Relaxed structures from a DFT study of V on Al's site in AlAs (F-43m); neutral

They can include metastable forms, forms that only their symmetry keeps from distorting, and reference structures, such as a clean host or a free molecule. Many lattices were held, and may come from another functional.

A supercell with the defect (31 Al, 32 As and 1 V atoms, net moment 2 μB), relaxed in r2SCAN:
64
Lattice="0 11.3537 0 -11.3537 0 0 0 0 11.3537" pbc="T T T"
Al -8.51 2.842 -0.001
Al -2.843 2.842 0
Al -5.677 5.675 0
Al 0 5.675 0
Al -8.51 8.508 0
Al -2.844 8.508 -0.001
Al -5.677 11.352 0
V 0 11.351 0
As -9.925 1.427 1.429
As -4.258 1.418 1.42
As -7.093 4.259 1.421
As -1.419 4.257 1.42
As -9.934 7.093 1.42
As -4.261 7.091 1.421
As -7.095 9.932 1.42
As -1.429 9.923 1.429
Al -5.676 2.837 2.838
Al 0 2.842 2.844
Al -8.515 5.676 2.838
Al -2.838 5.675 2.838
Al -5.677 8.514 2.838
Al 0.001 8.508 2.844
Al -8.51 11.352 2.844
Al -2.844 11.352 2.844
As -7.093 1.419 4.261
As -1.419 1.418 4.259
As -9.933 4.259 4.261
As -4.258 4.256 4.258
As -7.096 7.094 4.258
As -1.421 7.091 4.261
As -9.934 9.932 4.259
As -4.261 9.931 4.261
Al -8.515 2.837 5.677
Al -2.838 2.837 5.676
Al -5.677 5.675 5.677
Al 0 5.675 5.677
Al -8.515 8.514 5.676
Al -2.838 8.514 5.677
Al -5.677 11.352 5.677
Al 0 11.352 5.677
As -9.934 1.418 7.095
As -4.261 1.419 7.093
As -7.096 4.256 7.096
As -1.421 4.259 7.093
As -9.933 7.091 7.093
As -4.257 7.094 7.096
As -7.093 9.931 7.093
As -1.419 9.932 7.095
Al -5.677 2.837 8.515
Al 0.001 2.842 8.51
Al -8.515 5.675 8.515
Al -2.838 5.675 8.515
Al -5.676 8.514 8.515
Al 0 8.508 8.51
Al -8.51 11.352 8.51
Al -2.844 11.352 8.51
As -7.095 1.418 9.934
As -1.429 1.427 9.925
As -9.934 4.257 9.934
As -4.261 4.259 9.933
As -7.092 7.091 9.933
As -1.419 7.093 9.934
As -9.925 9.923 9.925
As -4.258 9.932 9.934

A supercell with the defect (107 Al, 108 As and 1 V atoms, net moment 2 μB), relaxed in r2SCAN:
216
Lattice="0 17.0306 0 -17.0306 0 0 0 0 17.0306" pbc="T T T"
Al -11.353 0 0
Al -5.677 0 0
Al -14.186 2.845 0
Al -8.515 2.839 0
Al -2.845 2.845 0.001
Al -11.351 5.68 -0.001
Al -5.68 5.68 0.002
Al 0 5.677 0
Al -14.192 8.515 0
Al -8.515 8.516 0
Al -2.839 8.515 0
Al -11.351 11.351 0.002
Al -5.679 11.351 -0.001
Al 0 11.354 0
Al -14.186 14.186 0.001
Al -8.515 14.192 0
Al -2.843 14.187 0
As -15.601 1.43 1.431
As -9.934 1.419 1.419
As -4.26 1.419 1.42
As -12.768 4.263 1.42
As -7.097 4.258 1.42
As -1.42 4.259 1.42
As -15.612 7.096 1.419
As -9.933 7.097 1.42
As -4.258 7.097 1.42
As -12.773 9.934 1.42
As -7.097 9.934 1.42
As -1.419 9.934 1.419
As -15.611 12.771 1.42
As -9.934 12.772 1.42
As -4.262 12.768 1.42
As -12.771 15.611 1.42
As -7.096 15.611 1.419
As -1.427 15.603 1.427
Al -14.186 -0.001 2.845
Al -8.515 0 2.839
Al -2.843 0 2.843
Al -11.352 2.839 2.838
Al -5.678 2.839 2.839
Al -0.001 2.845 2.845
Al -14.192 5.678 2.838
Al -8.515 5.677 2.839
Al -2.839 5.678 2.839
Al -11.353 8.515 2.839
Al -5.677 8.516 2.839
Al 0 8.515 2.839
Al -14.192 11.353 2.839
Al -8.515 11.353 2.839
Al -2.838 11.353 2.838
Al -11.353 14.192 2.839
Al -5.678 14.192 2.838
Al 0 14.187 2.843
As -12.768 1.42 4.263
As -7.097 1.419 4.258
As -1.42 1.419 4.259
As -15.611 4.263 4.263
As -9.934 4.258 4.258
As -4.258 4.257 4.258
As -12.773 7.096 4.258
As -7.096 7.096 4.258
As -1.42 7.097 4.258
As -15.611 9.934 4.258
As -9.935 9.934 4.258
As -4.258 9.934 4.258
As -12.773 12.773 4.258
As -7.096 12.772 4.258
As -1.42 12.768 4.262
As -15.611 15.61 4.259
As -9.934 15.611 4.258
As -4.262 15.611 4.262
Al -11.351 -0.002 5.68
Al -5.679 0.001 5.679
Al 0 0 5.677
Al -14.192 2.839 5.678
Al -8.515 2.839 5.677
Al -2.839 2.839 5.678
Al -11.353 5.677 5.677
Al -5.677 5.677 5.677
Al -0.002 5.68 5.68
Al -14.192 8.516 5.677
Al -8.515 8.515 5.677
Al -2.839 8.516 5.677
Al -11.354 11.354 5.677
Al -5.677 11.354 5.677
Al 0.001 11.351 5.679
Al -14.192 14.192 5.678
Al -8.515 14.192 5.677
Al -2.838 14.192 5.678
As -15.612 1.419 7.097
As -9.934 1.42 7.097
As -4.258 1.419 7.097
As -12.773 4.258 7.097
As -7.096 4.258 7.096
As -1.42 4.258 7.097
As -15.611 7.097 7.097
As -9.935 7.096 7.096
As -4.258 7.096 7.096
As -12.773 9.934 7.096
As -7.096 9.934 7.096
As -1.42 9.934 7.097
As -15.611 12.772 7.097
As -9.935 12.772 7.096
As -4.258 12.772 7.096
As -12.773 15.611 7.097
As -7.097 15.611 7.097
As -1.419 15.611 7.096
Al -14.192 0 8.515
Al -8.515 0 8.515
Al -2.839 0 8.515
Al -11.353 2.839 8.515
Al -5.677 2.839 8.515
Al 0 2.839 8.515
Al -14.192 5.677 8.515
Al -8.515 5.677 8.515
Al -2.839 5.677 8.515
Al -11.353 8.515 8.515
Al -5.677 8.515 8.515
Al 0 8.516 8.515
Al -14.192 11.354 8.515
Al -8.515 11.354 8.515
Al -2.839 11.353 8.515
Al -11.353 14.192 8.515
Al -5.677 14.192 8.515
Al 0 14.192 8.515
As -12.773 1.42 9.934
As -7.097 1.42 9.934
As -1.419 1.419 9.934
As -15.611 4.258 9.934
As -9.935 4.258 9.935
As -4.258 4.258 9.934
As -12.773 7.096 9.935
As -7.096 7.096 9.935
As -1.42 7.097 9.933
As -15.611 9.933 9.934
As -9.935 9.934 9.935
As -4.258 9.934 9.935
As -12.773 12.772 9.934
As -7.096 12.772 9.935
As -1.42 12.772 9.934
As -15.612 15.611 9.934
As -9.933 15.611 9.933
As -4.258 15.611 9.934
Al -11.35 0.001 11.351
Al -5.68 -0.002 11.351
Al 0 0 11.353
Al -14.192 2.839 11.353
Al -8.515 2.839 11.353
Al -2.838 2.839 11.352
Al -11.354 5.677 11.354
Al -5.677 5.677 11.353
Al 0.001 5.68 11.351
Al -14.192 8.515 11.353
Al -8.515 8.515 11.353
Al -2.839 8.515 11.353
Al -11.353 11.354 11.353
Al -5.677 11.354 11.354
Al -0.002 11.351 11.351
Al -14.192 14.192 11.352
Al -8.515 14.192 11.353
Al -2.839 14.192 11.353
As -15.611 1.42 12.772
As -9.934 1.42 12.773
As -4.263 1.42 12.768
As -12.773 4.257 12.773
As -7.097 4.258 12.773
As -1.42 4.263 12.768
As -15.611 7.097 12.773
As -9.935 7.096 12.773
As -4.258 7.096 12.773
As -12.773 9.934 12.773
As -7.096 9.934 12.773
As -1.42 9.934 12.773
As -15.611 12.768 12.768
As -9.934 12.772 12.773
As -4.258 12.773 12.773
As -12.768 15.611 12.768
As -7.097 15.611 12.773
As -1.42 15.611 12.771
Al -14.186 0 14.186
Al -8.515 0 14.192
Al -2.845 -0.001 14.186
Al -11.353 2.839 14.192
Al -5.678 2.839 14.192
Al 0 2.845 14.186
Al -14.192 5.678 14.192
Al -8.515 5.677 14.192
Al -2.838 5.678 14.192
Al -11.353 8.515 14.192
Al -5.677 8.516 14.192
Al 0 8.515 14.192
Al -14.192 11.352 14.192
Al -8.515 11.354 14.192
Al -2.839 11.353 14.192
Al -11.352 14.192 14.192
Al -5.678 14.192 14.192
Al -0.001 14.186 14.186
As -12.772 1.42 15.611
As -7.097 1.419 15.612
As -1.431 1.43 15.601
As -15.611 4.259 15.611
As -9.934 4.258 15.611
As -4.263 4.263 15.611
As -12.773 7.097 15.611
As -7.097 7.097 15.611
As -1.419 7.096 15.612
As -15.612 9.934 15.612
As -9.934 9.933 15.611
As -4.258 9.934 15.611
As -12.768 12.768 15.611
As -7.097 12.772 15.611
As -1.42 12.771 15.611
As -15.601 15.6 15.601
As -9.934 15.611 15.612
As -4.26 15.61 15.611
V -17.027 0.003 17.027

A supercell with the defect (31 Al, 32 As and 1 V atoms, net moment 2 μB), relaxed in HSE06 with r2SCAN's correction to the forces for the k-mesh:
64
Lattice="0 11.3524 0 -11.3524 0 0 0 0 11.3524" pbc="T T T"
Al -5.676 0 -0.001
V 0 -0.001 0
Al -2.844 2.845 0
Al -5.676 5.676 -0.001
Al 0 5.677 0
Al -8.508 8.509 0
Al -2.844 8.508 0
As -9.92 1.432 1.432
As -4.258 1.419 1.42
As -7.092 4.26 1.421
As -1.42 4.258 1.42
As -9.934 7.094 1.42
As -4.262 7.091 1.421
As -7.095 9.933 1.42
As -1.434 9.918 1.434
Al -8.508 0.001 2.844
Al -2.844 0 2.844
Al -5.675 2.839 2.838
Al 0 2.845 2.844
Al -8.514 5.677 2.838
Al -2.838 5.676 2.838
Al -5.677 8.515 2.838
Al 0 8.508 2.844
As -7.092 1.42 4.261
As -1.42 1.419 4.258
As -9.932 4.26 4.261
As -4.258 4.257 4.258
As -7.096 7.095 4.258
As -1.421 7.091 4.262
As -9.934 9.933 4.258
As -4.262 9.931 4.262
Al -5.676 0.001 5.676
Al 0 0 5.676
Al -8.514 2.839 5.676
Al -2.838 2.839 5.675
Al -11.351 5.676 5.676
Al -5.676 5.677 5.676
Al -8.514 8.515 5.675
Al -2.838 8.515 5.677
As -9.933 1.419 7.095
As -4.261 1.42 7.092
As -7.096 4.257 7.096
As -1.421 4.26 7.092
As -9.932 7.091 7.092
As -4.258 7.095 7.096
As -7.092 9.932 7.092
As -1.42 9.933 7.095
Al -8.507 0.001 8.507
Al -2.844 0 8.508
Al -5.676 2.839 8.514
Al 0.001 2.845 8.507
Al -8.514 5.677 8.514
Al -2.838 5.677 8.514
Al -5.675 8.515 8.514
Al 0 8.509 8.508
As -7.095 1.419 9.933
As -1.432 1.432 9.92
As -9.933 4.258 9.933
As -4.261 4.26 9.932
As -7.092 7.091 9.932
As -1.42 7.094 9.934
As -9.92 9.92 9.92
As -4.258 9.933 9.934
Al -8.507 2.845 11.351

A supercell with the defect (31 Al, 32 As and 1 V atoms, net moment 2 μB), relaxed in PBEsol with r2SCAN's correction to the forces for the k-mesh:
64
Lattice="0 11.3638 0 -11.3638 0 0 0 0 11.3638" pbc="T T T"
Al -8.521 2.843 0
Al -2.84 2.843 0
Al -5.682 5.682 0.001
Al 0.001 5.683 -0.001
Al -8.521 8.523 0
V -0.002 11.362 0.002
As -9.954 1.41 1.411
As -4.263 1.421 1.42
As -7.102 4.262 1.423
As -1.421 4.263 1.42
As -9.943 7.101 1.421
As -4.262 7.101 1.422
As -7.101 9.943 1.42
As -1.413 9.951 1.413
Al -8.521 0 2.84
Al -2.842 0.003 2.842
Al -5.681 2.84 2.84
Al 0 2.843 2.84
Al -8.523 5.683 2.84
Al -2.84 5.682 2.84
Al -11.361 8.522 2.842
Al -5.682 8.524 2.84
As -7.102 1.421 4.264
As -1.421 1.421 4.263
As -9.943 4.262 4.264
As -4.262 4.261 4.262
As -7.103 7.102 4.262
As -1.422 7.101 4.263
As -9.943 9.943 4.263
As -4.262 9.942 4.262
Al -11.363 0.001 5.681
Al -5.682 -0.001 5.682
Al -8.523 2.841 5.682
Al -2.84 2.84 5.681
Al -5.682 5.682 5.681
Al -0.001 5.682 5.682
Al -8.523 8.523 5.681
Al -2.84 8.524 5.682
As -9.944 1.42 7.103
As -4.264 1.421 7.102
As -7.103 4.261 7.103
As -1.423 4.262 7.102
As -9.943 7.1 7.102
As -4.262 7.102 7.103
As -7.102 9.941 7.102
As -1.421 9.943 7.101
Al -8.521 0 8.521
Al -2.84 0 8.521
Al -5.682 2.841 8.523
Al 0 2.843 8.521
Al -8.523 5.682 8.523
Al -2.84 5.683 8.523
Al -5.681 8.523 8.523
Al 0 8.523 8.521
As -7.103 1.42 9.944
As -9.944 4.261 9.944
As -4.263 4.262 9.943
As -7.102 7.1 9.943
As -1.421 7.101 9.943
As -4.263 9.943 9.943
As -1.411 1.41 9.954
As -9.954 9.953 9.954
Al -5.681 0.001 11.363
Al -2.842 8.522 11.361
